Relaxed structures: BN

Sheets with different numbers of (0001) layers were taken from layered BN, stacked as in the bulk. Each sheet stands free in vacuum, and its atoms and in-plane lattice relaxed.

A sheet of BN (R3m), 3 layers, relaxed in rev-vdW-DF2 (Quantum ESPRESSO):
6
Lattice="2.5118 0 0 -1.2559 2.1753 0 0 0 19.479" pbc="T T F"
N 0 1.45 6.45
B 0 0 6.451
N 1.256 0.725 9.74
B 0 1.45 9.739
N 0 0 13.03
B 1.256 0.725 13.028
